Relaxed structures: BaAl2TiO6

In BaAl2TiO6, every Ti atom was replaced by Zr or Hf. Each began in the structure of BaAl2TiO6, and the atoms and the lattice relaxed within its symmetry.

BaAl2ZrO6 (P21/m), held on the lattice of BaAl2TiO6, relaxed in PBEsol (VASP):
{"group": "P2_1/m", "cell": {"a": 5.269, "b": 9.661, "c": 5.271, "beta": 91.64}, "sites": [["Al", "2e", 0.0095, 0.75, 0.9975], ["Al", "2e", 0.4557, 0.25, 0.6202], ["Ba", "2b", 0.5, 0, 0], ["O", "2e", 0.2028, 0.75, 0.2952], ["O", "2e", 0.3106, 0.25, 0.9231], ["O", "4f", 0.0834, 0.6015, 0.8244], ["O", "4f", 0.3358, 0.0974, 0.4936], ["Zr", "2c", 0, 0, 0.5]]}
